Relaxed structures from a DFT study of Ru on Hf's site in HfSiO4 (I41/amd)

They can include metastable forms and reference structures, such as a clean host or a free molecule. Learned potentials proposed many of the starting structures, and made any amorphous part.

A periodic cell (Hf41O168RuSi42, charge -1, atomic moments summing to 4.8 μB), relaxed in r2SCAN:
252
Lattice="-13.1625 0 5.9708 -6.5812 -13.1625 0 3.2906 3.2906 14.927" pbc="T T T"
O -4.433 -8.227 0.367
Si -3.288 -4.934 0.747
O -6.581 -10.376 1.127
O -6.58 -12.782 1.18
O -9.87 -12.737 1.823
O -3.276 -6.142 1.835
O -3.292 -3.715 1.825
Si -6.581 -11.547 2.238
Si -6.582 -4.906 2.239
Hf -3.29 -1.644 2.24
O -7.849 -8.227 2.749
O -5.312 -8.227 2.749
O -1.219 -1.66 2.656
O -5.362 -1.628 2.656
O -11.949 -11.523 3.32
O -7.796 -11.531 3.325
O -7.796 -4.921 3.325
O -5.367 -4.922 3.326
Hf -9.871 -11.512 3.731
Si -6.58 -8.227 3.744
Hf -9.872 -4.941 3.731
Hf -3.293 -4.94 3.733
Si -6.58 -1.638 3.732
O -9.871 -2.864 4.143
O -3.291 -2.862 4.146
O -3.288 -0.427 4.146
O -9.897 -9.451 4.157
O -9.898 -7.002 4.157
O -3.262 -7.001 4.159
O -13.149 -9.444 4.807
O -6.58 -9.445 4.834
O -13.148 -7.008 4.807
O -6.581 -7.008 4.834
O -6.581 -2.856 4.811
O -6.583 -0.425 4.816
O -0.001 -0.434 4.811
Hf -13.162 -11.513 5.226
Hf -6.581 -11.512 5.224
Si -9.876 -8.227 5.223
Hf -13.162 -4.94 5.224
Hf -6.582 -4.94 5.225
Si -9.871 -1.648 5.223
Si -3.29 -1.644 5.224
O -17.659 -11.531 5.63
O -15.231 -11.518 5.641
O -11.09 -11.524 5.64
O -8.655 -11.518 5.64
O -11.091 -4.928 5.64
O -8.657 -4.933 5.64
O -4.507 -4.932 5.641
O -2.072 -4.928 5.642
O -15.19 -8.227 6.283
O -11.084 -8.227 6.313
O -8.659 -8.227 6.304
O -4.499 -8.228 6.305
O -11.086 -1.654 6.304
O -8.655 -1.646 6.303
O -4.507 -1.642 6.304
O -2.074 -1.645 6.305
Si -16.451 -11.52 6.717
Si -9.872 -11.518 6.717
Hf -13.155 -8.227 6.722
Hf -6.579 -8.226 6.712
Si -9.874 -4.935 6.717
Si -3.29 -4.934 6.72
Hf -13.164 -1.654 6.713
Hf -6.582 -1.644 6.716
O -13.156 -10.303 7.132
O -6.582 -10.303 7.137
O -13.157 -6.155 7.132
O -6.586 -6.151 7.135
O -13.163 -3.725 7.13
O -6.586 -3.717 7.128
O -6.582 0.427 7.133
O 0.002 0.426 7.13
O -16.439 -10.311 7.805
O -9.872 -10.302 7.798
O -9.875 -6.151 7.798
O -3.289 -6.152 7.798
O -9.873 -3.72 7.798
O -3.291 -3.716 7.799
O -9.872 0.423 7.794
O -3.291 0.428 7.796
Si -13.161 -11.518 8.211
Hf -16.467 -8.227 8.203
Hf -9.871 -8.227 8.208
Hf -3.29 -8.228 8.209
Si -13.162 -4.939 8.21
Si -6.585 -4.932 8.21
Hf -9.874 -1.645 8.211
Hf -3.291 -1.645 8.213
Si 0.001 1.642 8.211
O -14.375 -8.229 8.619
O -11.94 -8.228 8.632
O -7.799 -8.228 8.621
O -5.365 -8.23 8.622
O -11.943 -1.661 8.628
O -7.799 -1.645 8.621
O -5.366 -1.641 8.622
O -1.215 -1.643 8.622
O -18.529 -11.531 9.296
O -14.376 -11.522 9.292
O -11.944 -11.517 9.29
O -14.376 -4.932 9.292
O -11.945 -4.937 9.289
O -7.801 -4.931 9.291
O -5.367 -4.931 9.285
O -1.216 1.638 9.29
O 1.218 1.641 9.291
Hf -16.454 -11.512 9.703
Si -13.165 -8.229 9.702
Si -6.582 -8.229 9.701
Hf -9.872 -4.936 9.704
Hf -3.293 -4.936 9.708
Si -13.163 -1.652 9.702
Si -6.583 -1.644 9.701
Si 0.001 -1.644 9.703
Hf -3.289 1.645 9.703
O -16.426 -9.452 10.129
O -9.87 -9.444 10.117
O -9.871 -7.009 10.117
O -3.29 -7.018 10.115
O -9.871 -2.862 10.118
O -3.29 -2.853 10.115
O -9.87 -0.429 10.115
O -3.291 -0.425 10.109
O -13.161 -9.444 10.783
O -6.589 -9.447 10.778
O -13.162 -7.012 10.782
O -6.583 -7.011 10.779
O -13.161 -2.866 10.785
O -6.584 -2.86 10.78
O -6.586 -0.426 10.779
O 0.008 -0.427 10.78
Si -16.444 -8.227 11.195
Si -9.871 -8.227 11.196
Si -3.29 -8.235 11.196
Hf -13.166 -4.938 11.195
Hf -6.577 -4.936 11.195
Si -9.87 -1.644 11.195
Si -3.29 -1.637 11.197
Hf -6.582 1.644 11.196
Hf 0.001 1.644 11.196
O -17.668 -11.522 11.611
O -15.234 -11.524 11.612
O -11.093 -4.936 11.604
O -8.661 -4.935 11.609
O -4.509 -4.936 11.587
O -2.074 -4.935 11.586
O -4.506 1.646 11.608
O -2.075 1.645 11.608
O 2.076 1.645 11.608
O -4.516 -8.255 12.262
O -15.232 -8.228 12.283
O -11.09 -8.228 12.272
O -8.655 -8.226 12.276
O -11.088 -1.643 12.273
O -8.655 -1.643 12.276
O -4.515 -1.617 12.262
O -2.066 -1.617 12.263
Hf -13.163 -8.227 12.688
Hf -6.576 -8.225 12.687
Si -9.88 -4.935 12.688
Si -3.291 -4.936 12.677
Hf -13.161 -1.646 12.687
Hf -6.576 -1.646 12.688
Hf -0.005 -1.648 12.689
Si -9.871 1.642 12.689
Si -3.29 1.644 12.69
O -13.162 -10.3 13.102
O -6.586 -10.303 13.098
O -13.16 -6.153 13.101
O -6.595 -6.15 13.094
O -13.159 -3.719 13.101
O -6.594 -3.721 13.094
O -6.586 0.431 13.099
O 0.005 0.431 13.098
O -3.291 -6.205 13.671
O -3.291 -3.667 13.672
O -16.45 -10.303 13.766
O -9.873 -10.295 13.762
O -9.89 -6.154 13.762
O -9.889 -3.716 13.762
O -9.871 0.426 13.769
O -3.29 0.433 13.772
Hf -9.872 -8.223 14.18
Hf -3.291 -8.213 14.188
Si -13.165 -4.936 14.18
Si -6.611 -4.936 14.181
Hf -3.29 -1.659 14.189
Hf -9.871 -1.647 14.181
Si -6.582 1.646 14.181
Si -0.001 1.645 14.18
O -14.377 -8.231 14.595
O -11.946 -8.229 14.592
O -7.803 -8.226 14.596
O -5.375 -8.24 14.585
O -11.946 -1.644 14.592
O -7.803 -1.645 14.596
O -5.375 -1.631 14.586
O -1.206 -1.631 14.586
O -7.847 -4.935 15.237
O -14.383 -4.935 15.254
O -11.952 -4.936 15.263
O -5.44 -4.936 15.292
O -7.799 1.644 15.26
O 1.215 1.638 15.259
O -5.367 1.651 15.26
O -1.215 1.652 15.259
Si -13.161 -8.228 15.674
Si -6.583 -8.228 15.673
Hf -9.88 -4.935 15.678
Ru -3.291 -4.936 15.674
Si -6.583 -1.642 15.673
Hf -9.871 1.646 15.673
Hf -3.291 1.653 15.669
O -16.451 -9.447 16.08
O -9.874 -9.437 16.085
O -9.879 -7.009 16.088
O -9.879 -2.858 16.086
O -3.291 -2.786 16.054
O -9.873 -0.428 16.088
O -3.29 -0.38 16.108
O -13.156 -9.445 16.751
O -13.161 -7.011 16.751
O -6.596 -7.02 16.76
O -13.161 -2.861 16.751
O -6.595 -2.851 16.76
O -6.582 -0.423 16.75
Si -9.875 -8.224 17.168
Hf -13.169 -4.936 17.168
Hf -6.566 -4.936 17.157
Si -9.874 -1.643 17.168
Hf -6.578 1.646 17.167
O -11.088 -4.935 17.584
O -8.656 -4.935 17.571
O -8.655 1.643 17.579
O -4.508 1.661 17.583
O -15.229 -8.255 18.234
O -11.09 -8.226 18.248
O -11.09 -1.645 18.247
O -8.658 -1.639 18.246
Hf -13.168 -8.226 18.66
Si -9.864 -4.935 18.657
Si -9.87 1.647 18.66
O -13.151 -6.151 19.066
O -13.152 -3.722 19.066
O -6.578 2.859 19.072
O -9.872 0.424 19.733
O -9.871 2.857 19.743
Si -13.135 -4.936 20.153
O -11.941 -1.646 20.567

A periodic cell (Hf41O168RuSi42, charge +1, atomic moments summing to 2.9 μB), relaxed in r2SCAN:
252
Lattice="-13.1625 0 5.9708 -6.5812 -13.1625 0 3.2906 3.2906 14.927" pbc="T T T"
O -4.606 -8.226 0.36
Si -3.297 -4.94 0.743
O -6.58 -12.662 1.148
O -6.582 -10.214 1.176
O -9.87 -12.727 1.83
O -3.303 -6.161 1.822
O -3.292 -3.727 1.828
Hf -3.29 -1.646 2.234
Si -6.581 -11.479 2.253
Si -6.581 -4.974 2.253
O -5.365 -1.662 2.646
O -1.213 -1.627 2.645
O -7.773 -8.228 2.656
O -5.394 -8.227 2.656
O -11.946 -11.51 3.316
O -7.8 -11.484 3.321
O -7.798 -4.97 3.322
O -5.363 -4.97 3.321
Hf -9.878 -11.524 3.733
Hf -9.878 -4.927 3.734
Hf -3.283 -4.928 3.733
Si -6.581 -1.65 3.727
Si -6.583 -8.227 3.805
O -9.858 -9.433 4.135
O -9.857 -7.017 4.135
O -3.308 -7.019 4.134
O -9.87 -2.862 4.147
O -3.288 -2.86 4.141
O -3.291 -0.429 4.142
O -6.584 -9.452 4.829
O -13.183 -9.439 4.812
O -13.183 -7.013 4.812
O -6.584 -7.002 4.828
O -6.581 -2.866 4.807
O -6.581 -0.431 4.804
O 0.001 -0.424 4.807
Hf -13.168 -11.52 5.221
Hf -6.581 -11.538 5.242
Si -9.87 -8.225 5.229
Hf -13.168 -4.928 5.224
Hf -6.581 -4.915 5.242
Si -9.87 -1.642 5.224
Si -3.289 -1.645 5.223
O -17.678 -11.51 5.638
O -15.242 -11.514 5.635
O -11.089 -11.505 5.632
O -8.657 -11.514 5.635
O -11.089 -4.943 5.634
O -8.657 -4.936 5.637
O -4.505 -4.935 5.636
O -2.073 -4.942 5.63
O -15.313 -8.225 6.309
O -11.096 -8.224 6.295
O -8.651 -8.225 6.305
O -4.518 -8.227 6.302
O -11.088 -1.636 6.303
O -8.654 -1.641 6.303
O -4.508 -1.645 6.299
O -2.071 -1.644 6.3
Si -16.459 -11.513 6.714
Si -9.875 -11.513 6.716
Hf -13.167 -8.222 6.699
Si -9.874 -4.936 6.717
Si -3.286 -4.937 6.717
Hf -13.161 -1.628 6.716
Hf -6.58 -1.638 6.719
Hf -6.581 -8.226 6.766
O -13.171 -10.291 7.125
O -6.582 -10.305 7.137
O -13.17 -6.15 7.125
O -6.582 -6.148 7.135
O -13.162 -3.71 7.128
O -6.581 -3.716 7.129
O -6.581 0.438 7.123
O 0.002 0.427 7.131
O -16.467 -10.29 7.791
O -9.871 -10.294 7.793
O -9.871 -6.153 7.795
O -3.29 -6.155 7.793
O -9.874 -3.717 7.794
O -3.286 -3.72 7.794
O -9.874 0.438 7.8
O -3.293 0.432 7.79
Si -13.163 -11.509 8.206
Hf -16.393 -8.226 8.214
Hf -9.874 -8.224 8.216
Hf -3.283 -8.228 8.211
Si -13.161 -4.93 8.205
Si -6.582 -4.93 8.214
Hf -9.869 -1.643 8.206
Hf -3.288 -1.644 8.205
Si 0.001 1.64 8.217
O -14.367 -8.225 8.614
O -11.946 -8.223 8.61
O -7.795 -8.224 8.631
O -5.366 -8.226 8.63
O -11.948 -1.626 8.614
O -7.797 -1.642 8.619
O -5.366 -1.643 8.618
O -1.211 -1.648 8.618
O -18.527 -11.483 9.293
O -14.382 -11.506 9.283
O -11.948 -11.51 9.285
O -14.38 -4.94 9.283
O -11.946 -4.934 9.287
O -7.798 -4.932 9.29
O -5.364 -4.933 9.288
O -1.217 1.643 9.292
O 1.219 1.641 9.292
Hf -16.447 -11.524 9.703
Hf -9.873 -11.516 9.7
Si -13.148 -8.226 9.702
Si -6.58 -8.226 9.716
Hf -9.868 -4.933 9.702
Hf -3.288 -4.935 9.707
Si -13.161 -1.641 9.698
Si -6.581 -1.643 9.701
Si 0.004 -1.649 9.701
O -16.471 -9.434 10.104
O -9.872 -9.439 10.113
O -9.87 -7.009 10.116
O -3.288 -7.018 10.108
O -9.872 -2.86 10.111
O -3.289 -2.856 10.108
O -9.873 -0.428 10.116
O -3.29 -0.424 10.101
O -13.16 -9.442 10.777
O -6.584 -9.446 10.787
O -13.16 -7.009 10.776
O -6.581 -7.009 10.792
O -13.161 -2.859 10.774
O -6.581 -2.858 10.784
O -6.586 -0.424 10.777
O 0.006 -0.431 10.78
Si -16.459 -8.226 11.2
Si -9.868 -8.225 11.197
Si -3.289 -8.236 11.184
Hf -13.156 -4.935 11.191
Hf -6.564 -4.932 11.196
Si -9.87 -1.647 11.195
Si -3.29 -1.637 11.182
Hf -6.578 1.644 11.193
Hf 0.001 1.641 11.198
O -17.669 -11.518 11.607
O -15.238 -11.512 11.602
O -11.078 -4.936 11.608
O -8.64 -4.935 11.612
O -4.502 -4.937 11.592
O -2.079 -4.938 11.591
O -4.505 1.644 11.607
O -2.074 1.645 11.608
O 2.077 1.645 11.608
O -4.508 -8.252 12.262
O -15.238 -8.227 12.27
O -11.085 -8.226 12.276
O -8.652 -8.226 12.278
O -11.086 -1.649 12.275
O -8.653 -1.65 12.275
O -4.509 -1.619 12.259
O -2.071 -1.62 12.259
Hf -13.157 -8.228 12.687
Hf -6.577 -8.23 12.693
Si -9.858 -4.938 12.685
Si -3.291 -4.936 12.691
Hf -13.16 -1.653 12.689
Hf -6.578 -1.643 12.685
Hf -0.002 -1.645 12.685
Si -9.869 1.644 12.687
Si -3.289 1.643 12.688
O -13.16 -10.303 13.099
O -6.58 -10.302 13.105
O -13.158 -6.155 13.093
O -6.534 -6.154 13.114
O -13.158 -3.723 13.093
O -6.533 -3.718 13.111
O -6.582 0.427 13.098
O 0.002 0.426 13.103
O -3.289 -6.198 13.694
O -3.291 -3.672 13.69
O -16.454 -10.301 13.764
O -9.87 -10.306 13.772
O -9.854 -6.151 13.772
O -9.855 -3.726 13.773
O -9.867 0.427 13.766
O -3.289 0.428 13.772
Hf -3.289 -8.213 14.142
Hf -3.29 -1.659 14.14
Hf -9.867 -8.234 14.181
Si -13.157 -4.94 14.174
Si -6.5 -4.935 14.184
Hf -9.867 -1.646 14.18
Si -6.579 1.642 14.179
Si 0.001 1.643 14.181
O -14.373 -8.228 14.588
O -11.941 -8.225 14.592
O -7.791 -8.225 14.595
O -5.354 -8.219 14.598
O -11.941 -1.653 14.592
O -7.791 -1.65 14.592
O -5.354 -1.653 14.596
O -1.226 -1.655 14.595
O -14.372 -4.939 15.254
O -11.939 -4.94 15.252
O -7.724 -4.937 15.27
O -5.268 -4.936 15.289
O -7.794 1.641 15.261
O -5.362 1.635 15.259
O -1.215 1.637 15.263
O 1.217 1.65 15.263
Si -13.158 -8.228 15.671
Si -6.574 -8.223 15.672
Hf -9.877 -4.941 15.655
Si -6.574 -1.65 15.671
Hf -9.869 1.639 15.673
Hf -3.29 1.628 15.673
Ru -3.293 -4.936 15.957
O -9.869 -9.453 16.087
O -16.45 -9.45 16.074
O -9.865 -7.012 16.084
O -9.864 -2.873 16.086
O -3.292 -2.95 16.103
O -3.289 -0.5 16.075
O -9.869 -0.437 16.084
O -13.156 -9.447 16.748
O -6.568 -2.873 16.75
O -13.161 -7.013 16.754
O -6.569 -7.001 16.751
O -13.16 -2.864 16.754
O -6.578 -0.44 16.758
Si -9.872 -8.232 17.162
Hf -13.182 -4.938 17.161
Hf -6.649 -4.936 17.173
Si -9.872 -1.653 17.164
Hf -6.582 1.643 17.162
O -11.107 -4.938 17.573
O -8.677 -4.938 17.577
O -8.653 1.642 17.579
O -4.504 1.625 17.571
O -15.233 -8.253 18.232
O -11.088 -8.226 18.244
O -11.087 -1.651 18.246
O -8.655 -1.656 18.245
Hf -13.164 -8.23 18.655
Si -9.903 -4.936 18.656
Si -9.871 1.646 18.659
O -13.21 -6.155 19.08
O -13.212 -3.719 19.079
O -6.577 2.861 19.067
O -9.871 0.432 19.741
O -9.871 2.861 19.743
Si -13.248 -4.936 20.152
O -11.951 -1.648 20.563

A periodic cell (Hf15O64RuSi16, charge +2, net moment 2 μB), relaxed in HSE06:
96
Lattice="6.5812 -6.5812 5.9708 6.5812 6.5812 5.9708 -6.5812 -6.5812 5.9708" pbc="T T T"
O -1.212 -1.646 2.651
O 1.213 -1.646 2.651
Si 0 -1.64 3.726
Hf 3.282 1.641 3.731
O 3.362 -2.858 4.16
O 3.342 -0.43 4.163
O 0 -2.842 4.82
O 0 -0.433 4.808
Hf 0.001 -4.924 5.234
Si 3.385 -1.644 5.22
O -4.504 -4.949 5.637
O -2.079 -4.93 5.638
O 2.08 -4.929 5.639
O 4.505 -4.95 5.638
O 2.086 1.643 5.634
O 4.518 1.639 5.646
O 2.186 -1.649 6.315
O 4.662 -1.643 6.322
Si -3.293 -4.936 6.716
Si 3.294 -4.936 6.716
Hf 0.001 -1.643 6.687
Si 3.296 1.641 6.718
Hf 6.581 4.957 6.729
Ru 6.581 -1.55 6.829
O 0.001 -6.14 7.112
O 6.582 -6.067 7.128
O 0 -3.711 7.146
O 6.582 -3.597 7.098
O 6.581 0.365 7.134
O 6.582 2.803 7.112
O -3.293 -6.143 7.803
O 3.294 -6.144 7.804
O -3.299 -3.714 7.789
O 3.3 -3.713 7.788
O 3.319 0.415 7.783
O 3.286 2.851 7.801
Hf -3.283 -8.226 8.209
Hf 3.284 -8.226 8.207
Si 0.001 -4.943 8.202
Si 6.582 -4.846 8.199
Hf 3.23 -1.648 8.234
Si 6.582 1.638 8.231
O 5.437 -1.63 8.527
O 7.726 -1.628 8.526
O -1.205 -8.182 8.644
O 1.206 -8.185 8.645
O -1.201 -1.643 8.611
O 1.201 -1.643 8.611
O -1.2 -4.97 9.299
O 1.201 -4.97 9.299
O 5.371 -4.88 9.275
O 7.792 -4.88 9.275
O 5.366 1.633 9.284
O 7.797 1.632 9.284
Si 0 -8.288 9.716
Hf 3.299 -4.94 9.699
Si 0 -1.649 9.702
Si 6.582 -1.636 9.717
Hf 3.28 1.644 9.704
Hf 9.883 1.644 9.706
O 3.221 -9.439 10.13
O 3.239 -7.012 10.133
O 3.31 -2.849 10.108
O 9.854 -2.849 10.108
O 9.837 -0.45 10.106
O 3.326 -0.45 10.106
O -0.003 -9.552 10.685
O 0 -2.863 10.773
O 6.582 -2.849 10.755
O 0.001 -0.457 10.793
O 6.58 -0.422 10.754
O 0.002 -7.16 10.944
Hf 0 -11.55 11.173
Si 3.197 -8.225 11.191
Hf 0 -4.894 11.167
Hf 6.583 -4.937 11.191
Si 3.298 -1.647 11.205
Si 9.865 -1.648 11.206
O 2.064 -4.941 11.616
O 4.496 -4.939 11.603
O 1.92 -8.226 12.293
O 4.395 -8.23 12.287
O 2.076 -1.646 12.268
O 4.51 -1.649 12.281
O 8.653 -1.648 12.281
O 11.087 -1.646 12.268
Si 3.286 -4.94 12.688
Hf 6.582 -1.639 12.712
O 6.582 -6.162 13.078
O 6.581 -3.725 13.107
O 3.262 -6.166 13.753
O 3.296 -3.73 13.772
Hf 3.352 -8.229 14.207
Si 6.582 -4.957 14.167
O 5.365 -4.994 15.237
O 7.798 -4.993 15.238

A periodic cell (Hf15O64RuSi16, charge +1, net moment 3 μB), relaxed in HSE06:
96
Lattice="6.5812 -6.5812 5.9708 6.5812 6.5812 5.9708 -6.5812 -6.5812 5.9708" pbc="T T T"
O -1.218 -1.65 2.645
O 1.206 -1.65 2.645
Si -0.006 -1.65 3.718
Hf 3.289 1.637 3.736
O 3.333 -2.862 4.158
O 3.334 -0.438 4.158
O -0.006 -2.855 4.804
O -0.006 -0.445 4.805
Hf -0.005 -4.926 5.235
Si 3.379 -1.65 5.231
O -4.516 -4.94 5.64
O -2.089 -4.935 5.642
O 2.077 -4.935 5.643
O 4.504 -4.94 5.641
O 2.077 1.635 5.643
O 4.505 1.64 5.641
O 2.149 -1.65 6.305
O 4.615 -1.649 6.327
Si -3.304 -4.938 6.718
Si 3.293 -4.938 6.718
Hf -0.005 -1.649 6.683
Si 3.293 1.638 6.718
Hf 6.575 4.932 6.715
Ru 6.575 -1.65 7.025
O -0.006 -6.137 7.134
O 6.576 -6.079 7.12
O -0.006 -3.711 7.117
O 6.576 2.779 7.121
O 6.575 -3.615 7.171
O 6.575 0.315 7.171
O -3.299 -6.147 7.801
O 3.287 -6.147 7.801
O -3.317 -3.717 7.789
O 3.306 -3.717 7.789
O 3.305 0.418 7.789
O 3.288 2.847 7.801
Hf -3.282 -8.232 8.213
Hf 3.271 -8.232 8.211
Si -0.006 -4.919 8.202
Si 6.575 -4.901 8.226
Hf 3.225 -1.65 8.215
Si 6.575 1.601 8.226
O -1.211 -8.233 8.621
O 1.2 -8.233 8.622
O -1.207 -1.651 8.611
O 1.195 -1.651 8.612
O 5.401 -1.65 8.618
O 7.749 -1.65 8.618
O -1.223 -4.895 9.27
O 1.211 -4.895 9.27
O 5.362 -4.912 9.292
O 7.789 -4.912 9.292
O 5.362 1.611 9.292
O 7.789 1.611 9.292
Si -0.006 -8.231 9.729
Hf 3.279 -4.944 9.705
Si -0.006 -1.65 9.708
Hf 3.279 1.645 9.704
Hf 9.872 1.645 9.706
Si 6.575 -1.65 9.782
O 3.237 -9.442 10.129
O 3.236 -7.02 10.129
O 3.304 -2.852 10.11
O 9.848 -2.853 10.109
O 3.303 -0.447 10.109
O 9.848 -0.447 10.109
O -0.006 -9.494 10.717
O -0.006 -6.964 10.709
O -0.006 -2.857 10.785
O 6.575 -2.873 10.795
O -0.006 -0.441 10.783
O 6.575 -0.427 10.795
Hf -0.006 -11.503 11.158
Si 3.191 -8.231 11.203
Hf -0.006 -4.959 11.158
Hf 6.576 -4.955 11.207
Si 3.288 -1.65 11.202
Si 9.862 -1.65 11.201
O 2.065 -4.941 11.611
O 4.492 -4.947 11.613
O 1.954 -8.231 12.298
O 4.421 -8.231 12.277
O 2.071 -1.65 12.269
O 4.502 -1.649 12.276
O 8.648 -1.649 12.275
O 11.08 -1.65 12.269
Si 3.277 -4.943 12.689
Hf 6.576 -1.651 12.745
O 6.575 -6.171 13.089
O 6.575 -3.745 13.103
O 3.264 -6.163 13.76
O 3.281 -3.734 13.772
Hf 3.344 -8.231 14.187
Si 6.575 -4.961 14.172
O 5.359 -4.982 15.241
O 7.791 -4.982 15.242

A periodic cell (Hf15O64RuSi16, net moment 4 μB), relaxed in HSE06:
96
Lattice="6.5812 -6.5812 5.9708 6.5812 6.5812 5.9708 -6.5812 -6.5812 5.9708" pbc="T T T"
O -1.219 -1.65 2.657
O 1.207 -1.65 2.658
Si -0.006 -1.65 3.733
Hf 3.289 1.643 3.73
O 3.325 -2.862 4.162
O 3.325 -0.438 4.162
O -0.006 -2.864 4.806
O -0.006 -0.436 4.806
Hf -0.008 -4.949 5.227
Si 3.346 -1.65 5.24
O -4.513 -4.933 5.645
O -2.087 -4.937 5.641
O 2.076 -4.937 5.639
O 4.501 -4.934 5.643
O 2.076 1.637 5.639
O 4.501 1.634 5.643
O 2.119 -1.65 6.304
O 4.561 -1.65 6.354
Si -3.3 -4.937 6.721
Si 3.288 -4.937 6.72
Hf -0.007 -1.649 6.712
Si 3.288 1.637 6.72
Hf 6.578 4.932 6.728
Ru 6.577 -1.65 6.757
O -0.005 -6.143 7.138
O 6.575 -6.091 7.133
O -0.005 -3.719 7.121
O 6.575 -3.641 7.095
O 6.575 0.341 7.096
O 6.574 2.792 7.133
O -3.301 -6.151 7.799
O 3.289 -6.15 7.8
O -3.3 -3.723 7.797
O 3.288 -3.725 7.797
O 3.289 0.425 7.797
O 3.29 2.85 7.799
Hf -3.286 -8.231 8.212
Hf 3.273 -8.231 8.218
Si -0.006 -4.925 8.205
Si 6.576 -4.872 8.203
Hf 3.287 -1.65 8.239
Si 6.576 1.572 8.203
O -1.218 -8.231 8.603
O 1.206 -8.231 8.602
O -1.214 -1.65 8.623
O 1.202 -1.65 8.621
O 7.822 -1.65 8.715
O 5.33 -1.65 8.715
O -1.221 -4.908 9.277
O 1.21 -4.908 9.275
O 5.362 -4.892 9.278
O 7.788 -4.892 9.279
O 5.362 1.593 9.278
O 7.788 1.593 9.279
Si -0.006 -8.231 9.687
Hf 3.28 -4.937 9.708
Si -0.005 -1.65 9.707
Si 6.575 -1.65 9.736
Hf 3.279 1.637 9.707
Hf 9.872 1.638 9.7
O 3.245 -9.444 10.132
O 3.245 -7.018 10.132
O 3.257 -2.866 10.134
O 9.894 -2.865 10.134
O 3.258 -0.434 10.134
O 9.894 -0.435 10.134
O -0.006 -9.483 10.695
O -0.006 -6.979 10.695
O -0.007 -2.858 10.792
O 6.576 -2.862 10.815
O -0.007 -0.442 10.792
O 6.576 -0.438 10.815
Hf -0.004 -11.51 11.167
Si 3.224 -8.231 11.21
Hf -0.003 -4.953 11.168
Hf 6.573 -4.933 11.199
Si 3.272 -1.65 11.205
Si 9.879 -1.65 11.206
O 2.068 -4.948 11.616
O 4.494 -4.944 11.612
O 2.008 -8.231 12.323
O 4.451 -8.231 12.274
O 2.064 -1.65 12.287
O 4.489 -1.649 12.273
O 8.663 -1.65 12.275
O 11.087 -1.65 12.289
Si 3.282 -4.944 12.692
Hf 6.574 -1.651 12.7
O 6.576 -6.161 13.092
O 6.576 -3.738 13.109
O 3.281 -6.158 13.767
O 3.28 -3.73 13.77
Hf 3.283 -8.231 14.203
Si 6.575 -4.955 14.176
O 5.36 -4.972 15.247
O 7.792 -4.972 15.246

A periodic cell (Hf15O64RuSi16, charge -1, net moment 5 μB), relaxed in HSE06:
96
Lattice="6.5812 -6.5812 5.9708 6.5812 6.5812 5.9708 -6.5812 -6.5812 5.9708" pbc="T T T"
O -1.223 -1.65 2.665
O 1.211 -1.65 2.666
Si -0.006 -1.65 3.735
Hf 3.286 1.643 3.733
O 3.283 -2.862 4.147
O 3.283 -0.438 4.147
O -0.006 -2.867 4.805
O -0.006 -0.433 4.805
Hf -0.007 -4.942 5.228
Si 3.272 -1.65 5.228
O -4.504 -4.946 5.64
O -2.082 -4.938 5.648
O 2.071 -4.939 5.647
O 4.492 -4.946 5.639
O 2.071 1.639 5.647
O 4.492 1.646 5.639
O 2.041 -1.65 6.285
O 4.443 -1.65 6.332
Si -3.297 -4.94 6.721
Si 3.286 -4.94 6.72
Hf -0.007 -1.649 6.722
Ru 6.576 -1.65 6.721
Si 3.286 1.64 6.72
Hf 6.577 4.932 6.719
O -0.005 -6.15 7.143
O 6.575 -3.781 7.11
O -0.005 -3.729 7.132
O 6.575 0.482 7.11
O 6.575 -6.184 7.157
O 6.575 2.885 7.157
O -3.298 -6.155 7.794
O 3.286 -6.154 7.794
O -3.291 -3.733 7.802
O 3.279 -3.734 7.802
O 3.28 0.434 7.802
O 3.287 2.854 7.794
Hf -3.296 -8.231 8.211
Hf 3.283 -8.231 8.215
Si 6.576 -4.953 8.213
Si -0.006 -4.935 8.216
Hf 3.304 -1.65 8.206
Si 6.576 1.654 8.213
O -1.221 -8.231 8.607
O 1.208 -8.231 8.607
O -1.219 -1.65 8.629
O 1.207 -1.65 8.628
O 5.319 -1.65 8.716
O 7.833 -1.65 8.717
O -1.224 -4.921 9.282
O 1.213 -4.921 9.281
O 5.363 -4.942 9.294
O 7.788 -4.942 9.295
O 5.363 1.643 9.294
O 7.788 1.643 9.295
Si -0.006 -8.231 9.693
Hf 3.284 -4.938 9.708
Si -0.006 -1.65 9.706
Si 6.575 -1.65 9.719
Hf 3.283 1.639 9.708
Hf 9.868 1.639 9.704
O 3.287 -9.444 10.118
O 3.287 -7.018 10.117
O 3.266 -2.869 10.13
O 9.886 -2.868 10.131
O 3.266 -0.431 10.13
O 9.885 -0.431 10.131
O -0.006 -9.488 10.696
O -0.006 -6.974 10.695
O -0.006 -2.863 10.783
O 6.576 -2.865 10.805
O -0.006 -0.437 10.783
O 6.576 -0.435 10.805
Hf -0.005 -11.503 11.209
Si 3.298 -8.231 11.198
Hf -0.004 -4.96 11.209
Hf 6.574 -4.939 11.198
Si 3.28 -1.65 11.195
Si 9.871 -1.65 11.196
O 2.078 -4.936 11.611
O 4.499 -4.943 11.619
O 2.126 -8.231 12.302
O 4.528 -8.231 12.255
O 2.073 -1.65 12.279
O 4.494 -1.65 12.269
O 8.657 -1.65 12.27
O 11.078 -1.65 12.281
Si 3.284 -4.941 12.692
Hf 6.574 -1.65 12.691
O 6.576 -6.152 13.103
O 6.576 -3.732 13.113
O 3.29 -6.148 13.772
O 3.283 -3.726 13.765
Hf 3.265 -8.231 14.174
Si 6.575 -4.945 14.187
O 5.357 -4.959 15.253
O 7.794 -4.959 15.252
